CaTiP2O8 (C2/m)

The starting structure is a calculated one, made by putting other elements into a structure from the Materials Project or the Crystallography Open Database and relaxing it with the learned potential PET-OMat.

VASP relaxed the cell in HSE06, with PBE PAW potentials (O, P, Ca_sv, Ti_sv), a 520 eV cutoff, Gaussian smearing of 0.02 eV, 25% exact exchange screened at 0.2 1/Å, and energies, forces and stresses corrected to twice the k-points along each axis by r2SCAN's change. A copy was also relaxed with r2SCAN (VASP) and the machine-learned potential MACE-MPA-0.

Computing times, on virtual CPUs of a shared AMD EPYC server
Method | k-points | One run
HSE06 (VASP) | 4×4×2 | 13 min on 16 CPUs
r2SCAN (VASP) | 6×6×4 | 5.2 min on 2 CPUs
sX-LDA (VASP) | 3×3×2 | 9.1 min on 8 CPUs
MACE-MPA-0 | n/a | under 1 s on 1 CPU
One run is the wall time to compute the 12-atom cell from scratch, at fixed geometry with those k-points, plus any analysis of its bands, orbitals and charges, which differs between methods. Semilocal runs correct the energies, forces and stresses of HSE06 (VASP) for a coarse k-mesh, and a single run's time leaves them out.

The formation energy's elemental references include orthorhombic P. The HSE06 k-mesh is coarse, which can put its gap about 0.05 eV off.

Method | Band gap (eV) | Formation energy (eV/atom) | Volume per atom (Å³) | Bulk modulus (GPa)
HSE06 | 4.15 | −2.883 | 12.31 | n/a
r2SCAN | 2.78 | −2.972 | 12.18 | n/a
MACE-MPA-0 | n/a | −2.865 | 12.78 | 68

In HSE06 the gap is direct; the valence edge is mainly O p; the conduction edge is mainly Ti d. mBJ in the program VASP has no result, as it failed a test of convergence.

At 0 K, MACE-MPA-0 finds no imaginary vibration in a supercell of 48 atoms.

Monoclinic, C2/m (No. 12), with a = 8.040 Å, b = 5.213 Å, c = 7.051 Å, β = 91.1°
O 4i (0.227, 0, 0.565), 4i (0.716, 0, 0.081), 8j (0.034, 0.258, 0.299)
P 4i (0.643, 0, 0.274)
Ca 2a (0, 0, 0)
Ti 2c (0, 0, 1/2)

Ca has 6 O at 2.37 to 2.51 Å; Ti has 6 O at 1.87 to 1.98 Å; P has 4 O at 1.49 to 1.55 Å.